Relaxed structures: W2MoS6

Biaxial strain was applied to W2MoS6 in the (001) plane. Positive strain is tensile. Indices refer to the conventional cell of the ordered crystal (Cm). The atoms and the rest of the lattice relaxed, so that the only stress is the imposed one.

W2MoS6 (Cm), -1.2% biaxial strain in the (001) plane, relaxed in PBE+D3(BJ) (VASP):
{"group": "Cm", "cell": {"a": 12.028, "b": 3.118, "c": 9.432, "beta": 120.42}, "sites": [["Mo", "2a", 0.4993, 0.5, 0.0006], ["S", "2a", 0.0058, 0, 0.7494], ["S", "2a", 0.1035, 0, 0.4738], ["S", "2a", 0.1723, 0.5, 0.0826], ["S", "2a", 0.2708, 0.5, 0.8077], ["S", "2a", 0.3389, 0, 0.4153], ["S", "2a", 0.4372, 0, 0.1407], ["W", "2a", 0.1651, 0.5, 0.3323], ["W", "2a", 0.3323, 0, 0.6665]]}

W2MoS6 (Cm), +1.2% biaxial strain in the (001) plane, relaxed in PBE+D3(BJ) (VASP):
{"group": "Cm", "cell": {"a": 12.32, "b": 3.194, "c": 9.469, "beta": 121.42}, "sites": [["Mo", "2a", 0.4997, 0.5, 0.0013], ["S", "2a", 0.0021, 0, 0.7491], ["S", "2a", 0.1068, 0, 0.4731], ["S", "2a", 0.1686, 0.5, 0.0823], ["S", "2a", 0.274, 0.5, 0.807], ["S", "2a", 0.3352, 0, 0.4151], ["S", "2a", 0.4405, 0, 0.1402], ["W", "2a", 0.1655, 0.5, 0.3331], ["W", "2a", 0.3328, 0, 0.6675]]}

W2MoS6 (Cm), +2.4% biaxial strain in the (001) plane, relaxed in PBE+D3(BJ) (VASP):
{"group": "Cm", "cell": {"a": 12.467, "b": 3.232, "c": 9.484, "beta": 121.87}, "sites": [["Mo", "2a", 0.0002, 0, 0.9984], ["S", "2a", 0.0578, 0.5, 0.8599], ["S", "2a", 0.1667, 0.5, 0.5852], ["S", "2a", 0.2243, 0, 0.1931], ["S", "2a", 0.3333, 0, 0.918], ["S", "2a", 0.3914, 0.5, 0.527], ["S", "2a", 0.4999, 0.5, 0.2512], ["W", "2a", 0.167, 0.5, 0.332], ["W", "2a", 0.3343, 0, 0.6665]]}

W2MoS6 (Cm), +2.4% biaxial strain in the (001) plane, other dimensions held, relaxed in PBE+D3(BJ) (VASP):
{"group": "Cm", "cell": {"a": 12.467, "b": 3.232, "c": 9.513, "beta": 121.54}, "sites": [["Mo", "2a", 0.0003, 0, 0.9985], ["S", "2a", 0.0002, 0, 0.2514], ["S", "2a", 0.0573, 0.5, 0.8595], ["S", "2a", 0.1671, 0.5, 0.5854], ["S", "2a", 0.2239, 0, 0.1928], ["S", "2a", 0.3336, 0, 0.9181], ["S", "2a", 0.391, 0.5, 0.5266], ["W", "2a", 0.1671, 0.5, 0.3323], ["W", "2a", 0.3344, 0, 0.6667]]}
